Orthorhombic KNaAu2S2 from first principles

KNaAu2S2 was derived from KNaAu2Se2 (Amm2) by replacing Se by S.

Our DFT code relaxed the cell in r2SCAN, with our DFT code's soft PAW datasets, plane waves to 500 eV, Gaussian smearing of 0.02 eV. That geometry also served for G0W0@HSE06 (VASP). A copy was also relaxed with PBEsol (our DFT code).

Computing times, on virtual CPUs of a shared AMD EPYC server
Method | k-points | One run
r2SCAN (our DFT code) | 4×5×5 | 51 s on 1 CPU
PBEsol (our DFT code) | 4×5×5 | 27 s on 1 CPU
DD-r2SCANH (our DFT code) | 2×3×3 | 70 s on 1 CPU
HSE06 (our DFT code) | 3×3×3 | 42 s on 1 CPU
G0W0@HSE06 (VASP) | 2×2×2 | not given
QSGW (VASP) | 2×2×2 | not given
One run is the wall time to compute the 6-atom cell from scratch, at fixed geometry with those k-points, plus any analysis of its bands, orbitals and charges, which differs between methods. One run of DD-r2SCANH (our DFT code) leaves out the run for its permittivity. Semilocal runs correct the energies, forces and stresses of HSE06 (our DFT code) for a coarse k-mesh, and a single run's time leaves them out.

The G0W0@HSE06 gap is rough, as its basis and k-mesh aren't fully converged. The formation energy's elemental references include the S8 molecule.

The crystal is orthorhombic (Amm2). Its primitive cell in POSCAR format:
KNaAu2S2
1.0
6.58 0 0
0 3.0019 3.8882
0 -3.0019 3.8882
Na K S Au
1 1 2 2
Direct
0.5 0.7109 0.7109
0 0.9951 0.9951
0 0.586 0.586
0.5 0.1653 0.1653
0.2506 0.3756 0.3756
0.7494 0.3756 0.3756

Property | r2SCAN | G0W0@HSE06 | PBEsol
Band gap (eV) | 2.23 | 3.25 | 1.71
Formation energy (eV/atom) | −0.808 | n/a | −0.660
Volume per atom (Å³) | 25.60 | n/a | 24.98
Mean static permittivity | n/a | n/a | 11.8
Bulk modulus (GPa) | n/a | n/a | 15
Harmonic-mean electron mass (m_e) | 0.616 | n/a | 0.434

In r2SCAN the gap is indirect; the valence edge is mainly S p and Au d. QSGW tends to overestimate gaps. The self-consistent QSGW in the program VASP gives a band gap of 3.79 eV. VdW-DF2 in the program VASP has no result, as it relaxes the parent to another structure.

At 0 K, r2SCAN finds no imaginary vibration at the zone centre, though the machine-learned potential MACE-MPA-0+D3(BJ) finds it unstable, with imaginary vibration in a supercell of 48 atoms (down to 28i cm⁻¹).